Monoclinic SiTe2F5 from first principles

This crystal was built from SiSe2F5 (P-1) by replacing Se by Te.

How was it computed?
We optimised the atoms and lattice with plane-wave r2SCAN+D3(BJ) in our DFT code, keeping the symmetry. For comparison we relaxed it with rVV10 (our DFT code).

Computing times, on virtual CPUs of a shared AMD EPYC server
Method | k-points | One run
r2SCAN+D3(BJ) (our DFT code) | 11×8×11 | 2.6 min on 1 CPU
r2SCAN+D3(BJ) (VASP) | 11×8×11 | not given
rVV10 (our DFT code) | 11×8×11 | 1.7 min on 1 CPU
r2SCAN (our DFT code) | 11×8×11 | 2.2 min on 1 CPU
HSE06+D3(BJ) (our DFT code) | 9×7×9 | 78 s on 8 CPUs
One run is the wall time to compute the 8-atom cell from scratch, at fixed geometry with those k-points, plus any analysis of its bands, orbitals and charges, which differs between methods.

An atom moved by 0.8 Å as the cell relaxed, so its bonds may not be those that it was built with. The cell's proportions changed by 40% as it relaxed. A machine-learned potential finds that this structure, once disturbed, distorts and gains at least 13 meV per atom. The density of states is a broadened average over interpolated bands, and can be 20% or more from the value at the Fermi level itself.

Where are the atoms?
The crystal is monoclinic (C2/m). Its primitive cell in POSCAR format:
SiTe2F5
1.0
0 3.7214 0
-0.1578 0 6.0716
6.0171 -1.8607 0.2936
F Si Te
5 1 2
Direct
0.5 0 0
0.9979 0.2738 0.9958
0.0021 0.7262 0.0042
0.1358 0.0004 0.2715
0.8642 0.9996 0.7285
0 0 0
0.3207 0.5686 0.6415
0.6793 0.4314 0.3585

What does the calculation predict?
Property | Method and value
Formation energy (eV/atom) | r2SCAN+D3(BJ) gives −2.387, rVV10 gives −2.258
Volume per atom (Å³) | r2SCAN+D3(BJ) gives 17.02, rVV10 gives 17.39
Bulk modulus (GPa) | rVV10 gives 34
Density of states at E_F (states/eV per atom) | r2SCAN+D3(BJ) gives 0.19, rVV10 gives 0.24

It has no band gap in r2SCAN+D3(BJ), and the states at the Fermi level are mainly Te p. It has none in HSE06+D3(BJ) either.

What is known of its stability?
At 0 K, rVV10 finds it unstable, with imaginary vibration at the zone centre (down to 255i cm⁻¹).